Relaxed structures: Ge2STe

In strained Ge2STe, one Te atom in 8 was replaced by Sb or Bi. All runs used one cell of 32 atoms, in which the atoms and the lattice normal to the strained plane relaxed.

Ge2STe (Pm), under -1% of biaxial strain in the (001) plane (on the ordered crystal's own axes), relaxed in PBEsol (GPAW):
{"group": "Pm", "cell": {"a": 4.133, "b": 3.924, "c": 5.808, "beta": 92.78}, "sites": [["Ge", "1a", 0.0242, 0, 0.0375], ["Ge", "1b", 0.4573, 0.5, 0.4821], ["S", "1a", 0.0682, 0, 0.4607], ["Te", "1b", 0.5343, 0.5, 0.9777]]}

Sb substituting for Te in Ge2STe (Pm), under -1% of biaxial strain in the (001) plane (on the ordered crystal's own axes), 1 in 8, relaxed in PBEsol (GPAW):
32
Lattice="-0.2421 7.8479 5.755 -0.2421 -7.8479 5.755 8.0225 0 5.8691" pbc="T T T"
Ge 0.115 0.003 0.212
S 0.143 -0.005 2.671
Ge 1.731 -1.958 2.796
Ge 1.751 1.962 2.849
Te 2.005 -1.97 5.662
Sb 1.992 1.962 5.65
Ge -0.127 -3.927 5.967
Ge 4.02 -3.937 6.016
Ge -0.083 0.017 5.976
Ge 3.961 0.034 6.023
Ge -0.083 3.907 5.976
Ge 3.961 3.89 6.023
S -0.099 -3.919 8.426
S -0.1 -0.008 8.432
S -0.1 3.932 8.432
S 4.043 -3.932 8.473
S 4.034 0.005 8.484
Ge 1.491 1.962 8.505
S 4.034 3.919 8.484
Ge 5.635 -5.886 8.606
Ge 1.489 -1.966 8.551
Ge 5.637 -1.956 8.609
Ge 5.625 1.962 8.608
Ge 5.637 5.88 8.609
Te 1.763 -1.954 11.417
Te 1.755 1.962 11.402
Te 5.881 -5.886 11.464
Te 5.894 -1.96 11.454
Te 5.904 1.962 11.462
Te 5.894 5.884 11.454
Ge 3.778 0.013 11.771
S 3.8 0.008 14.228

Bi substituting for Te in Ge2STe (Pm), under -1% of biaxial strain in the (001) plane (on the ordered crystal's own axes), 1 in 8, relaxed in PBEsol (GPAW):
32
Lattice="-0.2346 7.8479 5.8044 -0.2346 -7.8479 5.8044 8.0304 0 5.9281" pbc="T T T"
Ge 0.117 -0.005 0.184
S 0.139 -0.008 2.638
Ge 1.748 -1.938 2.825
Ge 1.733 1.962 2.774
Bi 2.016 1.962 5.622
Te 1.999 -1.958 5.7
Ge -0.117 -3.919 5.988
Ge 4.023 -3.934 6.074
Ge -0.101 0.003 6.108
Ge 4.012 0 6.149
Ge -0.101 3.921 6.108
Ge 4.012 3.924 6.149
S -0.095 -3.916 8.443
S 4.048 -3.923 8.529
S -0.107 -0.023 8.548
S -0.107 3.947 8.548
Ge 1.514 -1.986 8.629
S 4.075 -0.011 8.59
Ge 1.459 1.962 8.583
S 4.075 3.935 8.59
Ge 5.626 -5.886 8.684
Ge 5.678 -1.972 8.689
Ge 5.662 1.962 8.693
Ge 5.678 5.896 8.689
Te 1.764 -1.966 11.504
Te 1.77 1.962 11.456
Te 5.889 -5.886 11.563
Te 5.895 -1.959 11.566
Te 5.913 1.962 11.57
Te 5.895 5.883 11.566
Ge 3.789 0.01 11.878
S 3.813 -0.001 14.334
